Relaxed structures: CdSn5O6

Sheets with different numbers of (001) layers were taken from layered CdSn5O6, stacked as in the bulk. Indices refer to the conventional cell of the ordered crystal (Pmm2). On the tetragonal axes of the simpler crystal in which Cd and Sn aren't told apart, (001) is of the type {001}. Each sheet stands free in vacuum, and its atoms and in-plane lattice relaxed.

A sheet of CdSn5O6 (Pmm2), 1 layer, relaxed in PBE+D3(BJ) (VASP):
12
Lattice="10.7954 0 0 0 4.1995 0 0 0 15.3485" pbc="T T F"
Sn 1.933 0 6.566
Sn 8.862 0 6.566
Sn 5.398 0 6.685
O 2.02 2.1 7.494
O 8.775 2.1 7.494
O 5.398 2.1 7.683
O 0 0 7.771
O 3.642 0 8
O 7.153 0 8
Cd 0 2.1 8.433
Sn 3.606 2.1 8.955
Sn 7.189 2.1 8.955

A sheet of CdSn5O6 (Pmm2), 2 layers, relaxed in PBE+D3(BJ) (VASP):
24
Lattice="11.1658 0 0 0 4.0569 0 0 0 20.2827" pbc="T T F"
Sn 5.583 0 6.646
Sn 1.912 0 6.696
Sn 9.254 0 6.696
O 2.024 2.028 7.725
O 5.583 2.028 7.701
O 9.142 2.028 7.725
O 0 0 7.863
O 3.791 0 7.946
O 7.374 0 7.946
Cd 0 2.028 8.764
Sn 3.778 2.028 8.965
Sn 7.388 2.028 8.965
Sn 5.583 0 11.408
Sn 1.934 0 11.458
Sn 9.232 0 11.458
O 2.018 2.028 12.451
O 5.583 2.028 12.516
O 9.147 2.028 12.451
O 0 0 12.705
O 3.743 0 12.697
O 7.422 0 12.697
Cd 0 2.028 13.44
Sn 3.764 2.028 13.749
Sn 7.401 2.028 13.749
